Y6PdBi2 (P-62m)

The starting structure is a calculated one from the Alexandria database (agm002323504).

r2SCAN: meta-GGA DFT (our DFT code), gave the structure
HSE06: hybrid DFT (our DFT code), at the r2SCAN geometry
PBEsol: plane-wave DFT (our DFT code), relaxed for itself
PET-MAD-S 1.6: machine-learned potential, relaxed for itself

Computing times, on virtual CPUs of a shared AMD EPYC server
Method | k-points | One run
r2SCAN (our DFT code) | 4×4×7 | 40 s on 1 CPU
r2SCAN (VASP) | 4×4×7 | not given
PBEsol (our DFT code) | 4×4×7 | 25 s on 1 CPU
r2SCAN+D3(BJ)-ATM (our DFT code) | 4×4×7 | 28 s on 1 CPU
HSE06 (our DFT code) | 4×4×7 | 96 s on 4 CPUs
HSE12s (our DFT code) | 4×4×7 | 75 s on 4 CPUs
PET-MAD-S 1.6 | n/a | under 1 s on 1 CPU
One run is the wall time to compute the 9-atom cell from scratch, at fixed geometry with those k-points, plus any analysis of its bands, orbitals and charges, which differs between methods.

HSE06 tends to make a metal's bands too wide and its moments too large, so a GGA is often nearer to measurement. The density of states is a broadened average over interpolated bands, and can be 20% or more from the value at the Fermi level itself.

Property | r2SCAN | HSE06 | PBEsol | PET-MAD-S 1.6
Formation energy (eV/atom) | −0.720 | n/a | −0.663 | −0.727
Volume per atom (Å³) | 28.59 | n/a | 27.37 | 28.35
Bulk modulus (GPa) | n/a | n/a | 62 | 59
Density of states at E_F (states/eV per atom) | 1.33 | 1.03 | 1.46 | n/a
Shear modulus (GPa) | n/a | n/a | 32 | 31
Debye temperature from elasticity (K) | n/a | n/a | 235 | 232
Highest phonon at Γ (cm⁻¹) | n/a | n/a | 164 | 165

It has no band gap in r2SCAN, and the states at the Fermi level are mainly Y d. It has none in HSE06 or HSE12s either.

At 0 K, PBEsol finds no imaginary vibration at the zone centre.

The crystal is hexagonal (P-62m). Its primitive cell in POSCAR format:
Y6PdBi2
1.0
8.4543 0 0
-4.2272 7.3217 0
0 0 4.1574
Y Pd Bi
6 1 2
Direct
0.397 0 0
0.603 0.603 0
0 0.397 0
0.7574 0 0.5
0.2426 0.2426 0.5
0 0.7574 0.5
0 0 0
0.3333 0.6667 0.5
0.6667 0.3333 0.5